CsTlLi2Br4 (I-42m)

CsTlLi2Br4 was built from CsTlCu2Cl4 (I222) by replacing Cl by Br, then replacing Cu by Li.

How was it computed?
We optimised the atoms and lattice with plane-wave PBEsol in VASP, keeping the symmetry. For comparison we relaxed it with the hybrid HSE06 (VASP) and the machine-learned potential PET-OMat-S.

Computing times, on virtual CPUs of a shared Intel Xeon server
Method | k-points | One run
PBEsol (VASP) | 5×5×5 | 1.9 min on 1 CPU
r2SCAN (VASP) | 5×5×5 | 3.9 min on 4 CPUs
HSEsol (VASP) | 2×2×2 | 69 s on 6 CPUs
HSE06 (VASP) | 2×2×2 | 85 s on 6 CPUs
PET-OMat-S | n/a | under 1 s on 1 CPU
One run is the wall time to compute the 8-atom cell from scratch, at fixed geometry with those k-points, plus any analysis of its bands, orbitals and charges, which differs between methods. Semilocal runs correct the energies, forces and stresses of HSEsol (VASP) and HSE06 (VASP) for a coarse k-mesh, and a single run's time leaves them out.

An atom moved by 0.9 Å as the cell relaxed, so its bonds may not be those that it was built with. The cell's proportions changed by 25% as it relaxed. A machine-learned potential finds that this structure, once disturbed, distorts and gains at least 67 meV per atom. Spin-orbit coupling is left out of the properties listed below, though the crystal holds Tl. The formation energy's elemental references include the Br2 molecule. The HSE06 k-mesh is coarse, which can put its gap about 0.05 eV off.

What does the calculation predict?
Property | Method and value
Band gap (eV) | PBEsol gives 3.48, HSE06 gives 4.54
Formation energy (eV/atom) | PBEsol gives −1.445, HSE06 gives −1.510, PET-OMat-S gives −1.474
Volume per atom (Å³) | PBEsol gives 32.47, HSE06 gives 34.51, PET-OMat-S gives 35.77
Mean static permittivity | PBEsol gives 11.4
Bulk modulus (GPa) | PBEsol gives 15
Harmonic-mean electron mass (m_e) | PBEsol gives 0.545

In PBEsol the gap is indirect; the valence edge is mainly Br p; the conduction edge is mainly Tl p.

What is known of its stability?
At 0 K, PBEsol finds no imaginary vibration at the zone centre, though HSE06 finds a vibration that is very soft or unstable. Local-orbital LDA in the program SIESTA relaxes the crystal into a higher symmetry, or very nearly so.

Where are the atoms?
The crystal is tetragonal, I-42m (No. 121), with a = 7.454 Å, c = 9.350 Å. Its sites are Br 8i (0.235, 0.235, 0.276); Li 4d (0, 1/2, 1/4); Cs 2a (0, 0, 0); Tl 2b (0, 0, 1/2).